Relaxed structures: BiSb3Te6

One point defect at a time was put into BiSb3Te6: Sb vacancy (site 2 of 3); Te vacancy (site 2 of 6). The perfect cell has 30 atoms. Its lattice was held, and the atoms relaxed.

BiSb3Te6 (Cm), relaxed in PBE (VASP):
{"group": "Cm", "cell": {"a": 15.574, "b": 4.308, "c": 10.554, "beta": 96.24}, "sites": [["Bi", "2a", 0.2674, 0.5, 0.8155], ["Sb", "2a", 0.0218, 0, 0.7898], ["Sb", "2a", 0.2348, 0, 0.1768], ["Sb", "2a", 0.4833, 0.5, 0.2157], ["Te", "2a", 0.0716, 0.5, 0.3653], ["Te", "2a", 0.1331, 0.5, 0.9943], ["Te", "2a", 0.1668, 0, 0.6438], ["Te", "2a", 0.3291, 0.5, 0.3438], ["Te", "2a", 0.3665, 0, 0.0079], ["Te", "2a", 0.4256, 0, 0.6469]]}

A neutral Sb vacancy (site 2 of 3) in BiSb3Te6 (Cm), 30-atom cell, relaxed in PBE (VASP):
29
Lattice="-0.9185 -0.2568 10.5111 -5.758 -8.3203 0.1436 9.2384 -4.127 -0.1436" pbc="T T T"
Te -0.149 -6.752 0.19
Te 0.96 -10.935 0.329
Te -1.371 -2.6 0.329
Sb 5.56 -7.485 1.734
Sb 4.352 -3.164 1.734
Sb -2.413 -7.385 1.835
Sb 8.409 -4.359 2.183
Sb 1.706 -8.439 2.409
Sb 0.562 -4.347 2.409
Te 6.074 -5.012 3.613
Te -0.758 -9.103 3.716
Te -1.889 -5.058 3.716
Te 2.43 -6.031 3.91
Te 3.231 -10.25 4.243
Te 0.926 -2.008 4.243
Te 1.476 -10.674 6.425
Te -0.794 -2.556 6.425
Te 4.504 -7.661 6.678
Te 0.251 -6.64 6.722
Te 3.358 -3.561 6.678
Te -3.686 -7.741 6.82
Sb 2.084 -8.387 8.111
Sb 0.912 -4.195 8.111
Bi -1.895 -9.337 8.514
Bi -2.983 -5.448 8.514
Bi 5.098 -5.285 8.614
Te 4.058 -10.072 10.321
Te 1.726 -1.731 10.321
Te 2.823 -5.921 10.373

A neutral Te vacancy (site 2 of 6) in BiSb3Te6 (Cm), 30-atom cell, relaxed in PBE (VASP):
29
Lattice="-0.9185 -0.2568 10.5111 -5.758 -8.3203 0.1436 9.2384 -4.127 -0.1436" pbc="T T T"
Te 4.805 -9.886 0.028
Te 2.461 -1.503 0.028
Te -0.303 -6.795 0.206
Sb 5.671 -7.346 1.752
Sb 4.519 -3.226 1.752
Sb 8.768 -4.258 1.975
Sb -2.41 -7.384 2.06
Sb 1.873 -8.413 2.302
Sb 0.718 -4.283 2.302
Te 6.369 -4.929 3.415
Te 3.642 -10.226 3.749
Te -0.535 -9.153 3.699
Te -1.725 -4.899 3.699
Te 1.29 -1.815 3.749
Te 2.488 -6.015 3.856
Te 4.243 -7.847 6.748
Te 3.038 -3.538 6.748
Te -0.043 -6.722 6.841
Te 1.38 -10.951 6.911
Te -1.019 -2.369 6.911
Sb 1.888 -8.435 8.279
Sb 0.719 -4.257 8.279
Bi 5.059 -5.296 8.429
Sb -5.711 -8.307 8.471
Bi -2.173 -9.364 8.719
Bi -3.235 -5.569 8.719
Te 2.87 -5.908 10.385
Te -0.083 -11.136 10.515
Te -2.366 -2.97 10.515
